Relaxed structures: SiC

Hydrostatic pressure was applied to SiC. The atoms and the lattice relaxed at each pressure.

SiC (Imm2), relaxed in r2SCAN (VASP):
{"group": "Imm2", "cell": {"a": 3.092, "b": 9.389, "c": 4.5}, "sites": [["C", "2a", 0, 0, 0.0543], ["C", "4d", 0, 0.1526, 0.223], ["Si", "2b", 0, 0.5, 0.3102], ["Si", "4d", 0, 0.3173, 0.9697]]}

SiC (Imm2), relaxed in HSE06 (VASP):
{"group": "Imm2", "cell": {"a": 3.081, "b": 9.347, "c": 4.49}, "sites": [["C", "2a", 0, 0, 0.9439], ["C", "4d", 0, 0.1518, 0.7778], ["Si", "2b", 0, 0.5, 0.6888], ["Si", "4d", 0, 0.3168, 0.0309]]}

SiC (Imm2), relaxed in vdW-DF2 (SIESTA):
{"group": "Imm2", "cell": {"a": 3.176, "b": 9.629, "c": 4.609}, "sites": [["C", "2a", 0, 0, 0.0508], ["C", "4d", 0, 0.1541, 0.2245], ["Si", "2b", 0, 0.5, 0.3084], ["Si", "4d", 0, 0.3192, 0.9709]]}

SiC (Imm2), at 5 GPa, relaxed in r2SCAN (VASP):
{"group": "Imm2", "cell": {"a": 3.067, "b": 9.321, "c": 4.464}, "sites": [["C", "2a", 0, 0, 0.0547], ["C", "4d", 0, 0.1526, 0.223], ["Si", "2b", 0, 0.5, 0.3099], ["Si", "4d", 0, 0.3171, 0.9697]]}

SiC (Imm2), at 5 GPa, relaxed in PBEsol (VASP):
{"group": "Imm2", "cell": {"a": 3.061, "b": 9.289, "c": 4.468}, "sites": [["C", "2a", 0, 0, 0.0577], ["C", "4d", 0, 0.151, 0.222], ["Si", "2b", 0, 0.5, 0.3103], ["Si", "4d", 0, 0.316, 0.969]]}

SiC (Imm2), at 5 GPa, relaxed in HSE06 (VASP):
{"group": "Imm2", "cell": {"a": 3.057, "b": 9.283, "c": 4.456}, "sites": [["C", "2a", 0, 0, 0.0564], ["C", "4d", 0, 0.1518, 0.2223], ["Si", "2b", 0, 0.5, 0.3108], ["Si", "4d", 0, 0.3166, 0.9691]]}

SiC (Imm2), at 5 GPa, relaxed in vdW-DF2 (SIESTA):
{"group": "Imm2", "cell": {"a": 3.145, "b": 9.538, "c": 4.565}, "sites": [["C", "2a", 0, 0, 0.0512], ["C", "4d", 0, 0.154, 0.2244], ["Si", "2b", 0, 0.5, 0.3081], ["Si", "4d", 0, 0.319, 0.9709]]}

SiC (Imm2), at 10 GPa, relaxed in r2SCAN (VASP):
{"group": "Imm2", "cell": {"a": 3.045, "b": 9.26, "c": 4.432}, "sites": [["C", "2a", 0, 0, 0.945], ["C", "4d", 0, 0.1525, 0.777], ["Si", "2b", 0, 0.5, 0.6904], ["Si", "4d", 0, 0.3169, 0.0303]]}

SiC (Imm2), at 10 GPa, relaxed in PBEsol (VASP):
{"group": "Imm2", "cell": {"a": 3.038, "b": 9.229, "c": 4.434}, "sites": [["C", "2a", 0, 0, 0.9421], ["C", "4d", 0, 0.1509, 0.7779], ["Si", "2b", 0, 0.5, 0.6901], ["Si", "4d", 0, 0.3158, 0.031]]}

SiC (Imm2), at 10 GPa, relaxed in HSE06 (VASP):
{"group": "Imm2", "cell": {"a": 3.034, "b": 9.225, "c": 4.424}, "sites": [["C", "2a", 0, 0, 0.0567], ["C", "4d", 0, 0.1517, 0.2223], ["Si", "2b", 0, 0.5, 0.3105], ["Si", "4d", 0, 0.3164, 0.9691]]}

SiC (Imm2), at 10 GPa, relaxed in vdW-DF2 (SIESTA):
{"group": "Imm2", "cell": {"a": 3.117, "b": 9.459, "c": 4.526}, "sites": [["C", "2a", 0, 0, 0.0516], ["C", "4d", 0, 0.1539, 0.2243], ["Si", "2b", 0, 0.5, 0.3079], ["Si", "4d", 0, 0.3188, 0.9709]]}

SiC (Imm2), at 15 GPa, relaxed in r2SCAN (VASP):
{"group": "Imm2", "cell": {"a": 3.024, "b": 9.203, "c": 4.401}, "sites": [["C", "2a", 0, 0, 0.0553], ["C", "4d", 0, 0.1524, 0.223], ["Si", "2b", 0, 0.5, 0.3093], ["Si", "4d", 0, 0.3167, 0.9697]]}

SiC (Imm2), at 15 GPa, relaxed in PBEsol (VASP):
{"group": "Imm2", "cell": {"a": 3.016, "b": 9.175, "c": 4.403}, "sites": [["C", "2a", 0, 0, 0.0582], ["C", "4d", 0, 0.1509, 0.2221], ["Si", "2b", 0, 0.5, 0.3095], ["Si", "4d", 0, 0.3155, 0.9691]]}

SiC (Imm2), at 15 GPa, relaxed in HSE06 (VASP):
{"group": "Imm2", "cell": {"a": 3.014, "b": 9.171, "c": 4.395}, "sites": [["C", "2a", 0, 0, 0.9431], ["C", "4d", 0, 0.1517, 0.7777], ["Si", "2b", 0, 0.5, 0.6899], ["Si", "4d", 0, 0.3162, 0.0308]]}

SiC (Imm2), at 15 GPa, relaxed in vdW-DF2 (SIESTA):
{"group": "Imm2", "cell": {"a": 3.092, "b": 9.387, "c": 4.491}, "sites": [["C", "2a", 0, 0, 0.948], ["C", "4d", 0, 0.1538, 0.7757], ["Si", "2b", 0, 0.5, 0.6924], ["Si", "4d", 0, 0.3186, 0.0291]]}
